Relaxed structures: Si2C3

In Si2C3, one C atom in 30 (site 6 of 6) was replaced by N, F or Ge. All runs used one cell of 50 atoms, in which the atoms and the lattice relaxed.

Si2C3 (Cm), relaxed in HSE06:
{"group": "Cm", "cell": {"a": 10.088, "b": 2.977, "c": 7.317, "beta": 119.53}, "sites": [["C", "2a", 0.0847, 0.5, 0.3809], ["C", "2a", 0.2128, 0, 0.7927], ["C", "2a", 0.3299, 0.5, 0.2194], ["C", "2a", 0.3802, 0, 0.8267], ["C", "2a", 0.395, 0, 0.6197], ["C", "2a", 0.4961, 0.5, 0.2604], ["Si", "2a", 0.0959, 0.5, 0.6475], ["Si", "2a", 0.2269, 0, 0.058], ["Si", "2a", 0.2962, 0.5, 0.4529], ["Si", "2a", 0.4822, 0.5, 0.9916]]}

F substituting for C (site 6 of 6) in Si2C3 (Cm), 1 in 30, spin-polarized, relaxed in HSE06:
50
Lattice="3.6821 0 -6.3678 -5.0715 -7.5693 -0.0044 -5.0715 7.5693 -0.0044" pbc="T T T"
Si 0.745 -1.514 -6.067
Si -4.37 -3.079 -5.981
Si -4.37 0.051 -5.981
Si 0.693 1.509 -5.993
Si -4.379 3.032 -5.997
C -4.37 -1.514 -5.062
F -1.997 -1.514 -5.095
C 1.144 -0.014 -5.003
C -3.927 4.556 -5.007
C -3.915 -4.589 -4.944
C -3.915 1.561 -4.944
C -2.372 -4.733 -4.658
C -2.372 1.706 -4.658
C -2.389 4.597 -4.699
C -2.389 7.513 -4.699
C -1.949 -6.186 -3.938
C -1.949 3.158 -3.938
C -2.003 6.055 -3.915
C -1.856 -3.576 -3.797
C -1.856 0.548 -3.797
Si -5.206 -1.514 -3.454
Si -0.047 0.066 -3.5
Si -5.126 1.503 -3.473
Si -0.054 3.039 -3.469
Si -5.119 4.476 -3.505
C 0.282 -1.514 -2.473
C -4.712 -6.029 -2.397
C -4.746 -3.027 -2.424
C -4.746 -0.001 -2.424
C -4.712 3.001 -2.397
Si -2.804 -3.073 -2.266
Si -2.804 0.045 -2.266
Si -2.799 -6.074 -2.22
Si -2.799 3.046 -2.22
Si -2.847 6.055 -2.231
C -2.107 -1.514 -1.401
C -7.238 -3.019 -1.304
C -7.238 -0.009 -1.304
C -2.15 1.542 -1.297
C -7.221 2.999 -1.301
C -5.668 -3.045 -1.102
C -0.551 -1.514 -1.136
C -5.668 0.017 -1.102
C -0.583 1.513 -1.095
C -5.654 3.028 -1.099
Si -5.119 -1.514 -0.233
Si -0.145 0.003 -0.058
Si -5.217 4.538 -0.062
Si -5.228 -4.571 -0.034
Si -5.228 1.543 -0.034

F substituting for C (site 6 of 6) in Si2C3 (Cm), 1 in 30, spin-polarized, relaxed in PBEsol:
50
Lattice="3.6853 0 -6.3704 -5.0754 -7.5732 -0.0041 -5.0754 7.5732 -0.0041" pbc="T T T"
Si 0.751 -1.515 -6.081
Si -4.363 -3.073 -5.973
Si -4.363 0.044 -5.973
Si 0.688 1.505 -5.999
Si -4.387 3.039 -6.003
C -4.334 -1.515 -5.053
F -1.926 -1.515 -5.052
C 1.153 -0.017 -5.008
C -3.922 4.561 -5.012
C -3.915 -4.599 -4.942
C -3.915 1.57 -4.942
C -2.389 4.606 -4.697
C -2.389 7.511 -4.697
C -2.382 -4.737 -4.645
C -2.382 1.708 -4.645
C -1.956 -6.205 -3.941
C -1.956 3.176 -3.941
C -2.005 6.059 -3.918
C -1.863 -3.59 -3.799
C -1.863 0.56 -3.799
Si -0.062 -3.093 -3.515
Si -5.199 -1.515 -3.468
Si -0.062 0.064 -3.515
Si -5.139 1.5 -3.477
Si -0.063 3.044 -3.473
C 0.278 -1.515 -2.477
C -4.73 -6.026 -2.389
C -4.756 -3.026 -2.416
C -4.756 -0.003 -2.416
C -4.73 2.996 -2.389
Si -2.814 -3.064 -2.283
Si -2.814 0.035 -2.283
Si -2.812 -6.081 -2.221
Si -2.812 3.052 -2.221
Si -2.853 6.059 -2.234
C -2.094 -1.515 -1.406
C -7.242 -3.02 -1.303
C -7.242 -0.01 -1.303
C -2.147 1.545 -1.307
C -7.222 2.999 -1.311
C -5.681 -3.046 -1.106
C -0.546 -1.515 -1.148
C -5.681 0.017 -1.106
C -0.594 1.513 -1.103
C -5.669 3.031 -1.107
Si -5.116 -1.515 -0.228
Si -0.134 0.004 -0.055
Si -5.209 4.54 -0.059
Si -5.238 -4.569 -0.027
Si -5.238 1.54 -0.027

F substituting for C (site 6 of 6) in Si2C3 (Cm), 1 in 30, spin-polarized, relaxed in r2SCAN:
50
Lattice="3.6948 0 -6.3858 -5.0859 -7.5943 -0.0026 -5.0859 7.5943 -0.0026" pbc="T T T"
Si 0.743 -1.519 -6.079
Si -4.385 -3.083 -5.996
Si -4.385 0.046 -5.996
Si 0.693 1.516 -6.008
Si -4.392 3.041 -6.01
C -4.386 -1.519 -5.077
F -2.011 -1.519 -5.113
C -3.931 -4.599 -4.96
C 1.143 -0.013 -5.017
C -3.931 1.562 -4.96
C -3.943 4.569 -5.02
C -2.375 -4.729 -4.672
C 2.692 -0.052 -4.714
C -2.375 1.692 -4.672
C -2.394 4.608 -4.717
C -1.947 -6.198 -3.939
C -1.947 3.16 -3.939
C -2.001 6.075 -3.916
C -1.859 -3.574 -3.802
C -1.859 0.536 -3.802
Si -0.047 -3.101 -3.508
Si -5.213 -1.519 -3.465
Si -0.047 0.063 -3.508
Si -5.135 1.507 -3.481
Si -0.049 3.05 -3.478
C 0.288 -1.519 -2.482
C -4.721 -6.049 -2.409
C -4.753 -3.036 -2.437
C -4.753 -0.001 -2.437
C -4.721 3.011 -2.409
Si -2.809 -3.08 -2.271
Si -2.809 0.042 -2.271
Si -2.804 -6.094 -2.224
Si -2.804 3.056 -2.224
Si -2.851 6.075 -2.237
C -2.119 -1.519 -1.398
C -7.264 -3.029 -1.305
C -7.264 -0.009 -1.305
C -2.162 1.547 -1.299
C -7.248 3.01 -1.301
C -5.68 -3.053 -1.099
C -0.551 -1.519 -1.132
C -5.68 0.015 -1.099
C -0.582 1.52 -1.091
C -5.668 3.036 -1.093
Si -5.133 -1.519 -0.229
Si -0.143 0.004 -0.058
Si -5.229 4.552 -0.061
Si -5.239 -4.582 -0.032
Si -5.239 1.544 -0.032
